Relaxed structures: KCd4As3

In KCd4As3, every K atom was replaced by Na or Cs. Each began in the structure of KCd4As3, and the atoms and the lattice relaxed within its symmetry.

CsCd4As3 (R-3m), relaxed in r2SCAN (our DFT code):
{"group": "R-3m", "cell": {"a": 4.516, "c": 38.502}, "sites": [["As", "3a", 0, 0, 0], ["As", "6c", 0, 0, 0.2348], ["Cd", "6c", 0, 0, 0.0836], ["Cd", "6c", 0, 0, 0.3037], ["Cs", "3b", 0, 0, 0.5]]}

CsCd4As3 (R-3m), relaxed in PBEsol (VASP):
{"group": "R-3m", "cell": {"a": 4.483, "c": 37.756}, "sites": [["As", "3a", 0, 0, 0], ["As", "6c", 0, 0, 0.2336], ["Cd", "6c", 0, 0, 0.083], ["Cd", "6c", 0, 0, 0.3036], ["Cs", "3b", 0, 0, 0.5]]}
